Relaxed structures: KLiH2O2

In KLiH2O2, every Li atom was replaced by Cu, Ag or In. Each began in the structure of KLiH2O2, and the atoms and the lattice relaxed within its symmetry.

KLiH2O2 (Amm2), unstable to distortion according to a learned potential, relaxed in PBE (VASP):
{"group": "Amm2", "cell": {"a": 3.746, "b": 3.82, "c": 10.752}, "sites": [["H", "2a", 0, 0, 0.9434], ["H", "2b", 0.5, 0, 0.0355], ["K", "2b", 0.5, 0, 0.3587], ["Li", "2a", 0, 0, 0.6837], ["O", "2a", 0, 0, 0.853], ["O", "2b", 0.5, 0, 0.1257]]}
